InAl2BSb4 (P3m1)

This crystal was modelled from GaAl2BN4 (P3m1; itself made from AlN by substitution) by replacing Ga by Sc, then replacing N by Sb, then replacing Sc by In.

PBE: plane-wave DFT (VASP), gave the structure
PET-OMAD-S: machine-learned potential, relaxed for itself

Computing times, on virtual CPUs of a shared server
Method | k-points | One run
PBE (VASP) | 10×10×3 | 2.7 min on 1 CPU
MS2 (VASP) | 10×10×3 | 7.9 min on 2 CPUs
PET-OMAD-S | n/a | under 1 s on 1 CPU
One run is the wall time to compute the 8-atom cell from scratch, at fixed geometry with those k-points, plus any analysis of its bands, orbitals and charges, which differs between methods.

The density of states is a broadened average over interpolated bands, and can be 20% or more from the value at the Fermi level itself.

The crystal is trigonal (P3m1). Its primitive cell in JSON:
{"lattice_angstrom": [[4.295, 0.0, 0.0], [-2.1475, 3.7196, 0.0], [0.0, 0.0, 14.3746]], "species": ["B", "Sb", "Sb", "Sb", "Sb", "Al", "Al", "In"], "fractional": [[0.6667, 0.3333, 0.9979], [0.0, 0.0, 0.4415], [0.6667, 0.3333, 0.1588], [0.0, 0.0, 0.9515], [0.6667, 0.3333, 0.6954], [0.6667, 0.3333, 0.508], [0.0, 0.0, 0.7625], [0.0, 0.0, 0.2444]]}

At 0 K, PET-OMAD-S finds no imaginary vibration in a supercell of 32 atoms. In PBE it is unstable against its elements.

Property | Method and value
Formation energy (eV/atom) | PBE gives 0.163, PET-OMAD-S gives 0.181
Volume per atom (Å³) | PBE gives 28.71, PET-OMAD-S gives 27.40
Bulk modulus (GPa) | PET-OMAD-S gives 54
Density of states at E_F (states/eV per atom) | PBE gives 0.10

It has no band gap in PBE.